Relaxed structures: BaTa2O6

Biaxial strain was applied to BaTa2O6 in the (11-20) plane. Positive strain is tensile. Indices refer to the conventional cell of the ordered crystal (P-31m). The atoms and the rest of the lattice relaxed, so that the only stress is the imposed one.

BaTa2O6 (P-31m), -3% biaxial strain in the (11-20) plane, relaxed in r2SCAN:
{"group": "C2/m", "cell": {"a": 5.489, "b": 8.991, "c": 5.511, "beta": 91.8}, "sites": [["Ba", "2a", 0, 0, 0], ["O", "4i", 0.1023, 0.5, 0.7059], ["O", "8j", 0.2064, 0.1957, 0.7017], ["Ta", "4h", 0, 0.3301, 0.5]]}

BaTa2O6 (P-31m), -3% biaxial strain in the (11-20) plane, relaxed in PBEsol:
{"group": "C2/m", "cell": {"a": 5.474, "b": 8.961, "c": 5.461, "beta": 91.85}, "sites": [["Ba", "2a", 0, 0, 0], ["O", "4i", 0.104, 0.5, 0.7083], ["O", "8j", 0.2057, 0.1945, 0.7035], ["Ta", "4h", 0, 0.3301, 0.5]]}

BaTa2O6 (P-31m), -1.5% biaxial strain in the (11-20) plane, relaxed in r2SCAN:
{"group": "C2/m", "cell": {"a": 5.419, "b": 9.13, "c": 5.596, "beta": 90.88}, "sites": [["Ba", "2a", 0, 0, 0], ["O", "4i", 0.1038, 0.5, 0.7011], ["O", "8j", 0.202, 0.1967, 0.6993], ["Ta", "4h", 0, 0.3317, 0.5]]}

BaTa2O6 (P-31m), -1.5% biaxial strain in the (11-20) plane, relaxed in PBEsol:
{"group": "C2/m", "cell": {"a": 5.403, "b": 9.1, "c": 5.545, "beta": 90.9}, "sites": [["Ba", "2a", 0, 0, 0], ["O", "4i", 0.1058, 0.5, 0.7033], ["O", "8j", 0.201, 0.1955, 0.7012], ["Ta", "4h", 0, 0.3317, 0.5]]}

BaTa2O6 (P-31m), +1.5% biaxial strain in the (11-20) plane, relaxed in r2SCAN:
{"group": "C2/m", "cell": {"a": 5.285, "b": 9.408, "c": 5.767, "beta": 90.84}, "sites": [["Ba", "2a", 0, 0, 0], ["O", "4i", 0.1052, 0.5, 0.3068], ["O", "8j", 0.1932, 0.1984, 0.3056], ["Ta", "4h", 0, 0.3349, 0.5]]}

BaTa2O6 (P-31m), +1.5% biaxial strain in the (11-20) plane, relaxed in PBEsol:
{"group": "C2/m", "cell": {"a": 5.267, "b": 9.377, "c": 5.714, "beta": 90.84}, "sites": [["Ba", "2a", 0, 0, 0], ["O", "4i", 0.1078, 0.5, 0.3051], ["O", "8j", 0.192, 0.1973, 0.3037], ["Ta", "4h", 0, 0.3349, 0.5]]}

BaTa2O6 (P-31m), +3% biaxial strain in the (11-20) plane, relaxed in r2SCAN:
{"group": "C2/m", "cell": {"a": 5.223, "b": 9.547, "c": 5.853, "beta": 91.65}, "sites": [["Ba", "2a", 0, 0, 0], ["O", "4i", 0.1048, 0.5, 0.31], ["O", "8j", 0.189, 0.1992, 0.3082], ["Ta", "4h", 0, 0.3363, 0.5]]}

BaTa2O6 (P-31m), +3% biaxial strain in the (11-20) plane, relaxed in PBEsol:
{"group": "C2/m", "cell": {"a": 5.204, "b": 9.515, "c": 5.799, "beta": 91.62}, "sites": [["Ba", "2a", 0, 0, 0], ["O", "4i", 0.1077, 0.5, 0.3085], ["O", "8j", 0.1878, 0.1982, 0.3062], ["Ta", "4h", 0, 0.3364, 0.5]]}

BaTa2O6 (P-31m), +3% biaxial strain in the (11-20) plane, other dimensions held, relaxed in r2SCAN:
{"group": "C2/m", "cell": {"a": 5.351, "b": 9.547, "c": 5.852, "beta": 90.0}, "sites": [["Ba", "2a", 0, 0, 0], ["O", "4i", 0.1062, 0.5, 0.311], ["O", "8j", 0.1976, 0.1997, 0.3092], ["Ta", "4h", 0, 0.3348, 0.5]]}

BaTa2O6 (P-31m), +3% biaxial strain in the (11-20) plane, other dimensions held, relaxed in PBEsol:
{"group": "C2/m", "cell": {"a": 5.334, "b": 9.515, "c": 5.798, "beta": 90.0}, "sites": [["Ba", "2a", 0, 0, 0], ["O", "4i", 0.1088, 0.5, 0.3094], ["O", "8j", 0.1963, 0.1985, 0.3074], ["Ta", "4h", 0, 0.3348, 0.5]]}
